Crystal record: Ge2O3 (R-3)

Ge2O3 was built from Sn2O3 (R-3) by replacing Sn by Ge.

Structure relaxed by r2SCAN+rVV10 in the program VASP. Also run on that structure: the hybrid HSE06 (VASP) and MVS (VASP). Relaxed separately: rev-vdW-DF2 (VASP).

Computing times, on virtual CPUs of a shared Intel Xeon server
Method | k-points | One run
r2SCAN+rVV10 (VASP) | 6×6×6 | 4.3 min on 2 CPUs
rev-vdW-DF2 (VASP) | 6×6×6 | 2.8 min on 1 CPU
MVS (VASP) | 6×6×6 | 4.6 min on 1 CPU
r2SCANh (VASP) | 3×3×3 | 4.3 min on 8 CPUs
HSE06 (VASP) | 4×4×4 | 9.9 min on 16 CPUs
HSE06+BSE (VASP) | 6×6×6 | 26 min on 16 CPUs
One run is the wall time to compute the 10-atom cell from scratch, at fixed geometry with those k-points, plus any analysis of its bands, orbitals and charges, which differs between methods. Semilocal runs correct the energies, forces and stresses of r2SCANh (VASP) for a coarse k-mesh, and a single run's time leaves them out. The time of a method with +BSE in its name includes its semilocal bands and screening, but not the run whose gap it borrows.

Optical values are for the mean permittivity over polarisations, from direct transitions, broadened by 0.1 eV or more, and lack excitons, local fields and phonons. They have a k-mesh of their own (8×8×8), which can leave them a few per cent off. For HSE06 they come from the transitions of r2SCAN+rVV10, all moved by the difference between the direct gaps, which can jump by a few tenths of an eV where that gap changes its k-point or its bands. The onset of absorption is not the band gap. In tests on known crystals, it was typically 23% too low in PBEsol and 8% too low in r2SCAN, but 9% too high with the hybrid HSE06. In tests on transparent crystals, the index at 589 nm was typically 11% too high in PBEsol and 6% too high in r2SCAN, and 3 or 4% off with the hybrid HSE06. In tests on known crystals, the index and extinction at 193 nm were typically 0.1 off, and at times 0.6. A method whose gap is too narrow can find absorption in a crystal that is really transparent at that wavelength. MVS is the meta-GGA “made very simple”, a forerunner of SCAN.

The crystal is trigonal (R-3). Its primitive cell in fractional coordinates:
a, b, c = 4.845, 4.845, 7.048 Å; α, β, γ = 90°, 110.1°, 120°
O 0.5424 0.9457 0.8395
O 0.4576 0.0543 0.1605
O 0.2427 0.297 0.8395
O 0.7573 0.703 0.1605
O 0.8938 0.5967 0.8395
O 0.1062 0.4033 0.1605
Ge 0.7893 0.8947 0.684
Ge 0.2107 0.1053 0.316
Ge 0.3339 0.6669 0.0008
Ge 0.6661 0.3331 0.9992

Property | r2SCAN+rVV10 | HSE06 | rev-vdW-DF2 | MVS
Band gap (eV) | 3.14 | 3.84 | 2.98 | 3.32
Formation energy (eV/atom) | −1.651 | n/a | −1.610 | n/a
Volume per atom (Å³) | 13.15 | n/a | 13.68 | n/a
Onset of strong absorption (10 per μm), in eV | 3.88 | 4.64 | 3.50 | 4.14
Reflectance at 589 nm (%) | 13.2 | 11.6 | 15.1 | 11.9
Refractive index at 589 nm | 2.14 | 2.03 | 2.27 | 2.05
Extinction coefficient at 193 nm | 0.91 | 0.74 | 0.84 | 0.72
Harmonic-mean electron mass (m_e) | 1.150 | n/a | n/a | 1.149

In r2SCAN+rVV10 the gap is indirect; the valence edge is mainly Ge s and O p. Local-orbital vdW-DF in the program SIESTA disagrees on the volume per atom, giving 14.87 Å³. Excitons were added by the Bethe-Salpeter equation (HSE06+BSE, in VASP), on r2SCAN bands moved rigidly to the gap of HSE06. In tests, such excitons' binding energies lay 10 to 90% above those of published calculations. The ions are held still. In a polar crystal their screening weakens the real binding, at times severalfold if it is well under 1 eV. The equation's k-mesh and limited bands can put its refractive index 5% off, or 10% near the absorption edge. HSE06's gap is often 1 to 3 eV too narrow in a wide-gap crystal, and about 1 eV in a thin film, which puts the excitons too low by as much, and an index up to 15% too high. In HSE06+BSE, the lowest direct exciton's binding energy is 0.59 eV, the lowest bright exciton's energy is 3.93 eV, the onset of strong absorption is 3.74 eV and the mean refractive index at 589 nm is 2.23. The binding energy counts from the smallest direct gap, and that exciton is bright.

At 0 K, rev-vdW-DF2 finds no imaginary vibration at the zone centre.